Computed properties of Zr5Ge2Sb (I4/mcm)

This crystal was modelled from Zr5Ge2Bi (I4/mcm) by replacing Bi by Sb.

The geometry is from r2SCAN (VASP, 500 eV cutoff) under symmetry constraints. Single-point runs followed with BEEF-vdW (VASP). Values from PBEsol (GPAW) and the machine-learned potential MACE-MPA-0 follow a separate relaxation.

Computing times, on virtual CPUs of a shared Intel Xeon server
Method | k-points | One run
r2SCAN (VASP) | 6×6×6 | not given
r2SCAN (GPAW) | 6×6×6 | 33 min on 8 CPUs
PBEsol (GPAW) | 6×6×6 | 12 min on 8 CPUs
BEEF-vdW (VASP) | 6×6×6 | not given
MACE-MPA-0 | n/a | under 1 s on 1 CPU
One run is the wall time to compute the 16-atom cell from scratch, at fixed geometry with those k-points, plus any analysis of its bands, orbitals and charges, which differs between methods.

BEEF-vdW is a GGA with nonlocal correlation for dispersion forces, fitted with surface chemistry in mind. The density of states is a broadened average over interpolated bands, and can be 20% or more from the value at the Fermi level itself. The k-mesh alone can make changes of about 3% in the density of states, so its trend here is hardly resolved.

Tetragonal, I4/mcm (No. 140), with a = 7.158 Å, c = 12.880 Å
Ge 8h (0.137, 0.363, 0)
Zr 4c (0, 0, 0), 16l (0.339, 0.161, 0.1459)
Sb 4a (0, 0, 1/4)

Formation energy (eV/atom): r2SCAN gives −0.867, PBEsol gives −0.870, MACE-MPA-0 gives −0.799
Volume per atom (Å³): r2SCAN gives 20.63, PBEsol gives 19.93, MACE-MPA-0 gives 20.62
Bulk modulus (GPa): MACE-MPA-0 gives 114
Density of states within 0.4 eV of E_F (states/eV per atom): r2SCAN gives 0.84, PBEsol gives 0.87, BEEF-vdW gives 0.91

It has no band gap in r2SCAN, and the states at the Fermi level are mainly Zr d.

At 0 K, MACE-MPA-0 finds no imaginary vibration at the zone centre.